Relaxed structures: Ti2Co2NiSi4

Films of Ti2Co2NiSi4 with (11-20) faces were cut to different thicknesses. Each has the bulk's composition, and bare surfaces. The in-plane lattice was held at the bulk's, and all atoms relaxed.

The (11-20) surface of Ti2Co2NiSi4 (P3m1), 3.7 Å film, relaxed in PBEsol (Quantum ESPRESSO):
18
Lattice="10.1417 0 0 0 6.4816 0 0 0 14.8716" pbc="T T F"
Ti 4.233 0.801 6.157
Ti 2.478 3.489 6.155
Ni 6.855 0.979 6.535
Si 7.755 3.167 6.486
Co 10.084 3.331 6.531
Si 9.167 1.21 6.641
Si 1.039 5.308 6.992
Si 5.72 5.489 6.989
Co 3.377 5.393 7.141
Co 3.377 2.152 7.731
Si 1.039 2.067 7.88
Si 5.72 2.248 7.882
Si 9.167 4.451 8.231
Co 10.084 0.09 8.341
Ni 6.855 4.22 8.337
Si 7.755 6.408 8.386
Ti 2.478 0.248 8.717
Ti 4.233 4.042 8.714

The (11-20) surface of Ti2Co2NiSi4 (P3m1), 5.6 Å film, relaxed in PBEsol (Quantum ESPRESSO):
27
Lattice="10.1417 0 0 0 6.4816 0 0 0 16.7432" pbc="T T F"
Si 6.453 5.688 6.172
Si 9.661 0.844 6.304
Ni 7.421 1.4 6.543
Ti 2.156 3.082 6.464
Si 7.552 3.657 6.469
Si 0.582 5.17 6.468
Co 2.962 5.275 6.513
Co 9.753 3.073 6.579
Ti 4.695 0.691 7.095
Si 7.732 0.16 8.372
Si 0.602 2.104 8.372
Co 3.071 2.121 8.372
Si 6.23 2.421 8.372
Si 9.119 4.314 8.372
Ti 4.134 4.399 8.372
Ni 6.627 4.721 8.372
Ti 2.15 6.346 8.372
Co 9.992 6.397 8.372
Ti 4.695 0.691 9.648
Ni 7.421 1.4 10.2
Co 9.753 3.073 10.164
Co 2.962 5.275 10.23
Ti 2.156 3.082 10.279
Si 7.552 3.657 10.274
Si 0.582 5.17 10.275
Si 9.661 0.844 10.439
Si 6.453 5.688 10.571

The (11-20) surface of Ti2Co2NiSi4 (P3m1), 7.5 Å film, relaxed in PBEsol (Quantum ESPRESSO):
36
Lattice="10.1417 0 0 0 6.4816 0 0 0 18.6148" pbc="T T F"
Ti 4.405 0.963 6.438
Ti 2.181 3.328 6.429
Si 9.354 1.034 6.513
Co 10.009 3.238 6.527
Si 7.567 3.334 6.534
Si 0.734 5.446 6.494
Si 6 5.379 6.543
Ni 6.947 1.068 6.579
Co 3.448 5.36 6.617
Co 3.358 2.19 8.173
Si 0.758 2.129 8.316
Si 5.941 2.209 8.261
Si 9.241 4.305 8.368
Co 10.113 6.438 8.437
Ti 2.377 6.451 8.375
Si 7.815 6.453 8.359
Ti 4.34 4.37 8.459
Ni 6.831 4.362 8.512
Ni 6.831 1.121 10.103
Ti 4.34 1.129 10.156
Si 9.241 1.064 10.247
Ti 2.377 3.21 10.24
Co 10.113 3.197 10.178
Si 7.815 3.212 10.256
Si 0.758 5.37 10.299
Co 3.358 5.431 10.442
Si 5.941 5.45 10.354
Co 3.448 2.12 11.998
Ni 6.947 4.309 12.035
Si 7.567 0.093 12.081
Si 6 2.138 12.072
Si 0.734 2.206 12.12
Si 9.354 4.275 12.102
Co 10.009 6.479 12.088
Ti 2.181 0.087 12.185
Ti 4.405 4.203 12.177
